Computed properties of BeNbOsGa (F-43m)

BeNbOsGa was derived from MgNbOsGa (F-43m) by replacing Mg by Be.

How was it computed?
VASP relaxed the cell in HSE06, with PBE PAW potentials (Be, Ga_d, Nb_sv, Os), a 450 eV cutoff, Gaussian smearing of 0.02 eV, 25% exact exchange screened at 0.2 1/Å, and energies, forces and stresses corrected to twice the k-points along each axis by r2SCAN's change. A copy was also relaxed with r2SCAN (VASP) and the machine-learned potential PET-MAD-S 1.6+D3(BJ).

Computing times, on virtual CPUs of a shared Intel Xeon server
Method | k-points | One run
HSE06 (VASP) | 4×4×4 | not given
r2SCAN (VASP) | 8×8×8 | not given
MN15-L (VASP) | 8×8×8 | not given
LAK (VASP) | 8×8×8 | not given
CAM-B3LYP (VASP) | 4×4×4 | not given
PET-MAD-S 1.6+D3(BJ) | n/a | under 1 s on 1 CPU
PBEsol+DMFT (w2dynamics) | 18×18×18 | 8.7 min on 8 CPUs
One run is the wall time to compute the 4-atom cell from scratch, at fixed geometry with those k-points, plus any analysis of its bands, orbitals and charges, which differs between methods. Semilocal runs correct the energies, forces and stresses of HSE06 (VASP) and CAM-B3LYP (VASP) for a coarse k-mesh, and a single run's time leaves them out. DMFT's k-points and times are for primitive cells, which can have fewer atoms, and one run covers its bands and all the iterations of its loop.

A machine-learned potential finds that this structure, once disturbed, distorts and gains at least 10 meV per atom. Spin-orbit coupling is left out of the properties listed below, though the crystal holds Os. The HSE06 k-mesh is coarse, which can put its gap about 0.05 eV off.

Where are the atoms?
The crystal is cubic (F-43m). Its primitive cell in POSCAR format:
BeNbOsGa
1.0
0 3.0249 3.0249
3.0249 0 3.0249
3.0249 3.0249 0
Be Ga Nb Os
1 1 1 1
Direct
0 0 0
0.25 0.25 0.25
0.75 0.75 0.75
0.5 0.5 0.5

What is known of its stability?
At 0 K, HSE06 finds no imaginary vibration at the zone centre, though PET-MAD-S 1.6+D3(BJ) finds it unstable, with imaginary vibration in a supercell of 32 atoms (down to 61i cm⁻¹).

What does the calculation predict?
Method | Band gap (eV) | Formation energy (eV/atom) | Volume per atom (Å³) | Bulk modulus (GPa)
HSE06 | 0.76 | −0.291 | 13.84 | n/a
r2SCAN | 0.43 | −0.224 | 13.95 | n/a
PET-MAD-S 1.6+D3(BJ) | n/a | −0.132 | 13.88 | 203

In HSE06 the gap is indirect; the valence edge is mainly Os d and Nb d; the conduction edge is mainly Nb d. CAM-B3LYP typically makes a semiconductor's gap 2.5 eV too wide. The hybrid CAM-B3LYP in the program VASP disagrees on the band gap, giving 3.04 eV. Dynamical mean-field theory (PBEsol+DMFT in w2dynamics; U = 3 eV and J = 0.48 eV on Nb d) describes the paramagnet at 600 K. Such results depend on U and J, and a gap is typically 0.6 eV off. The paramagnet is an insulator, whose states are 36% Nb d just below the gap and 61% just above. It has a gap of about 0.3 eV and no large unscreened d moment.